Relaxed structures: MoAs

Films of MoAs with (001) faces were cut to different thicknesses. Each has the bulk's composition, and bare surfaces. The in-plane lattice was held at the bulk's, and all atoms relaxed.

MoAs (Pnma), relaxed in PBEsol (Quantum ESPRESSO):
{"group": "Pnma", "cell": {"a": 5.978, "b": 3.334, "c": 6.382}, "sites": [["As", "4c", 0.1865, 0.25, 0.4325], ["Mo", "4c", 0.0134, 0.25, 0.8162]]}

The (001) surface of MoAs (Pnma), 6.4 Å film, relaxed in PBEsol (Quantum ESPRESSO):
8
Lattice="5.9777 0 0 0 3.334 0 0 0 18.5298" pbc="T T F"
As 4.957 2.501 6.271
Mo 3.379 0.834 7.428
Mo 5.848 0.834 8.088
As 1.82 2.501 8.574
As 4.158 0.834 9.956
Mo 0.13 2.501 10.441
Mo 2.599 2.501 11.102
As 1.021 0.834 12.259

The (001) surface of MoAs (Pnma), 9.6 Å film, relaxed in PBEsol (Quantum ESPRESSO):
12
Lattice="5.9777 0 0 0 3.334 0 0 0 21.7235" pbc="T T F"
As 4.812 2.501 6.507
Mo 3.103 0.834 7.383
Mo 0.047 0.834 8.044
As 1.87 2.501 8.813
As 4.129 0.834 9.705
Mo 5.925 2.501 10.41
Mo 2.936 2.501 11.313
As 1.14 0.834 12.019
As 4.859 2.501 12.91
Mo 3.036 0.834 13.679
Mo 0.114 0.834 14.341
As 1.823 2.501 15.216

The (001) surface of MoAs (Pnma), 12.8 Å film, relaxed in PBEsol (Quantum ESPRESSO):
16
Lattice="5.9777 0 0 0 3.334 0 0 0 24.9172" pbc="T T F"
As 4.793 2.501 6.52
Mo 3.073 0.834 7.378
Mo 0.034 0.834 8.061
As 1.854 2.501 8.819
As 4.103 0.834 9.698
Mo 5.902 2.501 10.424
Mo 2.901 2.501 11.298
As 1.116 0.834 12.026
As 4.862 2.501 12.891
Mo 3.077 0.834 13.619
Mo 0.075 0.834 14.493
As 1.875 2.501 15.219
As 4.123 0.834 16.098
Mo 5.943 2.501 16.856
Mo 2.905 2.501 17.539
As 1.184 0.834 18.397
